Computed properties of La4Ni3Pt3Mn2Si8 (C2)

This crystal was built from La2Ni3MnGe4 (P-4m2) by replacing Ge by Si, then replacing 50% of the Ni by Pt in an ordered pattern.

Structure relaxed by r2SCAN in our DFT code. Relaxed separately: the hybrid HSE06 (our DFT code).

Computing times, on virtual CPUs of a shared AMD EPYC server
Method | k-points | One run
r2SCAN (our DFT code) | 5×5×5 | 2.8 min on 4 CPUs
r2SCAN (VASP) | 5×5×5 | not given
r2SCAN (our DFT code, second run) | 5×5×5 | 3 min on 2 CPUs
HSE06 (our DFT code) | 5×5×5 | 5.8 min on 16 CPUs
PBEsol+DMFT (w2dynamics) | 6×6×6 | not given
One run is the wall time to compute the 20-atom cell from scratch, at fixed geometry with those k-points, plus any analysis of its bands, orbitals and charges, which differs between methods. DMFT's k-points and times are for primitive cells, which can have fewer atoms, and one run covers its bands and all the iterations of its loop.

r2SCAN tends to overstate a metal's moments. The formation energy's elemental references include antiferromagnetic fcc Mn. HSE06 tends to make a metal's bands too wide and its moments too large, so a GGA is often nearer to measurement. The density of states is a broadened average over interpolated bands, and can be 20% or more from the value at the Fermi level itself. Bulk La4Ni3Pt3Mn2Si8 was computed with parallel spins. At its relaxed geometry under PBEsol, one antiparallel start ends about 85 meV per magnetic atom higher, and no other order was tried. That test may not hold for r2SCAN, which finds much larger moments.

data_La4Ni3Pt3Mn2Si8
_symmetry_space_group_name_H-M 'C2'
_symmetry_Int_Tables_number 5
_cell_length_a 20.919
_cell_length_b 5.88
_cell_length_c 5.916
_cell_angle_alpha 90
_cell_angle_beta 106.42
_cell_angle_gamma 90
loop_
_atom_site_label
_atom_site_fract_x
_atom_site_fract_y
_atom_site_fract_z
Mn1 0 0.9911 0
Mn2 0 0.5093 0.5
Pt1 0 0.503 0
Ni1 0 0.9955 0.5
Ni2 0.3103 0.2506 0.56
Pt2 0.3064 0.7499 0.0569
Si1 0.2501 0.0001 0.7213
Si2 0.25 0.0004 0.2786
Si3 0.07 0.7579 0.3283
Si4 0.065 0.2415 0.8069
La1 0.1251 0.2514 0.3741
La2 0.3693 0.2488 0.1178

At 0 K, the machine-learned potential SevenNet-l3i5 finds no imaginary vibration in a supercell of 80 atoms. Its r2SCAN energy of mixing from La2Ni3MnSi4 and La2Pt3MnSi4 in the P-4m2 structure is −6 meV/atom.

Formation energy (eV/atom): r2SCAN gives −0.916, HSE06 gives −0.940
Spin moment per atom (μB): r2SCAN gives 0.34, HSE06 gives 0.41
Volume per atom (Å³): r2SCAN gives 17.45, HSE06 gives 17.54
Density of states within 0.4 eV of E_F (states/eV per atom): r2SCAN gives 0.45, HSE06 gives 0.35

It has no band gap in r2SCAN. It has none in HSE06 either. N12 in the program VASP disagrees on the density of states within 0.4 eV of E_F, giving 0.61 states/eV per atom. LDA in the program GPAW disagrees on the density of states within 0.4 eV of E_F, giving 0.59 states/eV per atom. Dynamical mean-field theory (PBEsol+DMFT in w2dynamics; U = 6 eV and J = 0.76 eV on Mn d; U = 8.5 eV and J = 0.93 eV on Ni d; no 4f states) describes the paramagnet at 600 K. Such results depend on U and J. The paramagnet is a bad metal, in which d electrons of Mn scatter too strongly to form quasiparticles, so it has no mass enhancement. It has unscreened d moments of up to 2.9 μB.